Computed properties of BaSrGa6AlIn (Imm2)

This crystal was modelled from BaGa3Al (I4mm) by making a 1 + 1 superlattice of Ba and Sr (100) planes, then replacing 50% of the Al by In in an ordered pattern.

How was it computed?
VASP relaxed the cell in r2SCAN, with PBE PAW potentials (Al, Ga_d, Sr_sv, In_d, Ba_sv_GW), a 520 eV cutoff, Gaussian smearing of 0.1 eV. A copy was also relaxed with the machine-learned potential PET-OMat-S.

Computing times, on virtual CPUs of a shared Intel Xeon server
Method | k-points | One run
r2SCAN (VASP) | 5×5×5 | not given
r2SCAN (GPAW) | 5×5×5 | 59 min on 8 CPUs
PET-OMat-S | n/a | under 1 s on 1 CPU
One run is the wall time to compute the 20-atom cell from scratch, at fixed geometry with those k-points, plus any analysis of its bands, orbitals and charges, which differs between methods.

The density of states is a broadened average over interpolated bands, and can be 20% or more from the value at the Fermi level itself.

Where are the atoms?
data_BaSrGa6AlIn
_symmetry_space_group_name_H-M 'Imm2'
_symmetry_Int_Tables_number 44
_cell_length_a 6.46
_cell_length_b 6.464
_cell_length_c 21.943
_cell_angle_alpha 90
_cell_angle_beta 90
_cell_angle_gamma 90
loop_
_atom_site_label
_atom_site_fract_x
_atom_site_fract_y
_atom_site_fract_z
Al1 0 0 0.6889
In1 0 0 0.1869
In2 0 0.5 0.4396
Al2 0.5 0 0.4406
Ga1 0 0 0.8086
Ga2 0 0 0.3128
Ga3 0 0.5 0.0568
Ga4 0.5 0 0.0616
Ga5 0.2634 0.2429 0.3738
Ga6 0.2586 0.2647 0.1209
Sr1 0 0 0.498
Sr2 0 0 0.0044
Ba1 0 0.5 0.2534
Ba2 0.5 0 0.2483

What does the calculation predict?
Formation energy (eV/atom): r2SCAN gives −0.439, PET-OMat-S gives −0.385
Volume per atom (Å³): r2SCAN gives 22.91, PET-OMat-S gives 23.73
Bulk modulus (GPa): PET-OMat-S gives 45
Density of states within 0.4 eV of E_F (states/eV per atom): r2SCAN gives 0.29

It has no band gap in r2SCAN. With 6×6×6 k-points in place of 5×5×5, r2SCAN gives a density of states within 0.4 eV of E_F of 0.25 states/eV per atom.

What is known of its stability?
At 0 K, PET-OMat-S finds no imaginary vibration in a supercell of 80 atoms.